Crystal record: Ir2Co8NiRu (C2)

Ir2Co8NiRu was built from IrCo4Ni (C2; itself made from Co by substitution) by replacing 50% of the Ni by Pt in an ordered pattern, then replacing Pt by Ru.

Method
Structure relaxed by PBEsol in the program VASP. Relaxed separately: the machine-learned potential PET-OMat-S.

Computing times, on virtual CPUs of a shared Intel Xeon server
Method | k-points | One run
PBEsol (VASP) | 7×6×6 | not given
PET-OMat-S | n/a | under 1 s on 1 CPU
PBEsol+DMFT (w2dynamics) | 8×6×6 | 18 min on 16 CPUs
One run is the wall time to compute the 12-atom cell from scratch, at fixed geometry with those k-points, plus any analysis of its bands, orbitals and charges, which differs between methods. DMFT's k-points and times are for primitive cells, which can have fewer atoms, and one run covers its bands and all the iterations of its loop.

The density of states is a broadened average over interpolated bands, and can be 20% or more from the value at the Fermi level itself. The spins were started parallel, and another order may lie lower.

Properties
Property | Method and value
Formation energy (eV/atom) | PBEsol gives 0.064, PET-OMat-S gives 0.061
Spin moment per atom (μB) | PBEsol gives 0.99
Volume per atom (Å³) | PBEsol gives 11.30, PET-OMat-S gives 11.85
Bulk modulus (GPa) | PET-OMat-S gives 170
Density of states within 0.4 eV of E_F (states/eV per atom) | PBEsol gives 1.43

It has no band gap in PBEsol, and the states at the Fermi level are mainly Co d. Dynamical mean-field theory (PBEsol+DMFT in w2dynamics; U = 7.3 eV and J = 0.88 eV on Co d; U = 8.5 eV and J = 0.93 eV on Ni d; U = 4.7 eV and J = 0.62 eV on Ru d) describes the paramagnet at 600 K. Such results depend on U and J. The paramagnet is a Fermi liquid. It has a mass enhancement of 1.8 and no large unscreened d moment.

Stability
At 0 K, PET-OMat-S finds no imaginary vibration in a supercell of 24 atoms. In PBEsol it is unstable against its elements.

Structure
data_Ir2Co8NiRu
_symmetry_space_group_name_H-M 'C2'
_symmetry_Int_Tables_number 5
_cell_length_a 8.323
_cell_length_b 7.56
_cell_length_c 4.378
_cell_angle_alpha 90
_cell_angle_beta 100
_cell_angle_gamma 90
loop_
_atom_site_label
_atom_site_fract_x
_atom_site_fract_y
_atom_site_fract_z
Co1 0 0.8303 0.5
Co2 0 0.3361 0
Co3 0.2524 0.1706 0.2488
Co4 0.249 0.4965 0.2487
Co5 0.2487 0.8322 0.2486
Ru1 0 0.1673 0.5
Ni1 0 0.6671 0
Ir1 0 0.9985 0
Ir2 0 0.5021 0.5